Ru2Se3Te (P3m1)

The starting structure is that of Mo2Se3Te (P3m1), with Mo replaced by Ru.

Method
The geometry is from PBE+D3(BJ) (VASP, 450 eV cutoff) under symmetry constraints.

Computing times, on virtual CPUs of a shared server
Method | k-points | One run
PBE+D3(BJ) (VASP) | 12×12×3 | 92 s on 1 CPU
One run is the wall time to compute the 6-atom cell from scratch, at fixed geometry with those k-points, plus any analysis of its bands, orbitals and charges, which differs between methods.

A machine-learned potential finds that this structure, once disturbed, distorts and gains at least 39 meV per atom. The density of states is a broadened average over interpolated bands, and can be 20% or more from the value at the Fermi level itself.

Structure
The crystal is trigonal (P3m1). Its primitive cell in extended XYZ format, in Å:
6
Lattice="3.4571 0 0 -1.7285 2.9939 0 0 0 11.9416" pbc="T T T"
Se 1.729 0.998 10.453
Se 1.729 0.998 7.446
Se 0 0 4.56
Ru 0 0 8.909
Ru 1.729 0.998 3.144
Te 0 0 1.312

Properties
Formation energy (eV/atom): PBE+D3(BJ) gives −0.099
Volume per atom (Å³): PBE+D3(BJ) gives 20.60
Density of states at E_F (states/eV per atom): PBE+D3(BJ) gives 0.80

It has no band gap in PBE+D3(BJ), and the states at the Fermi level are mainly Ru d.